Crystal record: SnSi2N4 (Pm)

This crystal was built from SnGe2N4 (Pm; itself made from Ge3N4 by substitution) by replacing Ge by Si.

The DFT code relaxed the cell in r2SCAN, with the DFT code's soft PAW datasets, plane waves to 500 eV, Gaussian smearing of 0.02 eV. That geometry also served for the hybrid HSE06. A copy was also relaxed with PBEsol.

Computing times, on virtual CPUs of a shared Intel Xeon (Granite Rapids) server
Method | k-points | One run
r2SCAN | 4×9×4 | 3 min on 1 CPU
PBEsol | 4×9×4 | 1.9 min on 1 CPU
HSE06 | 2×5×2 | 2.9 min on 1 CPU
One run is the wall time to compute the 14-atom cell from scratch, at fixed geometry with those k-points, plus any analysis of its bands, orbitals and charges, which differs between methods.

The crystal is monoclinic (Pm). Its primitive cell in fractional coordinates:
a, b, c = 7.816, 3.063, 7.906 Å; α, β, γ = 90°, 116.94°, 90°
N 0.6572 0 0.2936
N 0.2997 0.5 0.6546
N 0.2927 0 0.324
N 0.9764 0.5 0.3128
N 0.3432 0.5 0.0339
N 0.7371 0 0.9918
N 0.6331 0.5 0.616
N 0.0539 0 0.7496
Si 0.4079 0 0.1735
Si 0.2311 0.5 0.4083
Si 0.1759 0.5 0.7888
Si 0.8423 0 0.2326
Sn 0.7669 0 0.5788
Sn 0.5827 0.5 0.8415

Property | r2SCAN | HSE06 | PBEsol
Band gap (eV) | 2.60 | 3.54 | 2.05
Formation energy (eV/atom) | −0.603 | n/a | −0.577
Volume per atom (Å³) | 12.05 | n/a | 12.02
Mean static permittivity | 10.1 | n/a | 11.1
Bulk modulus (GPa) | n/a | n/a | 145

In r2SCAN the gap is direct; the valence edge is mainly N p; the conduction edge is mainly Sn s, N s and N p.

At 0 K, r2SCAN finds no imaginary vibration at the zone centre.